Relaxed structures: PdNi2

The amount of Co in PdNi2 was varied, by putting it in place of one Pd atom in cells of 27 and 12 atoms. In each cell the atoms and the lattice relaxed.

Co substituting for Pd in PdNi2 (P-3m1), 11.1% Co, spin-polarized, relaxed in PBEsol (VASP):
{"group": "R-3m", "cell": {"a": 7.741, "c": 18.47}, "sites": [["Co", "3a", 0, 0, 0], ["Ni", "18h", 0.1085, 0.2169, 0.8859], ["Ni", "18h", 0.1108, 0.5554, 0.8848], ["Ni", "18h", 0.111, 0.5555, 0.2179], ["Pd", "6c", 0, 0, 0.3334], ["Pd", "18f", 0, 0.3292, 0]]}

Co substituting for Pd in PdNi2 (P-3m1), 25% Co, spin-polarized, relaxed in PBEsol (VASP):
{"group": "P-3m1", "cell": {"a": 5.116, "c": 6.138}, "sites": [["Co", "1a", 0, 0, 0], ["Ni", "2d", "1/3", "2/3", 0.6512], ["Ni", "6i", 0.1628, 0.3255, 0.3408], ["Pd", "3e", 0, 0.5, 0]]}
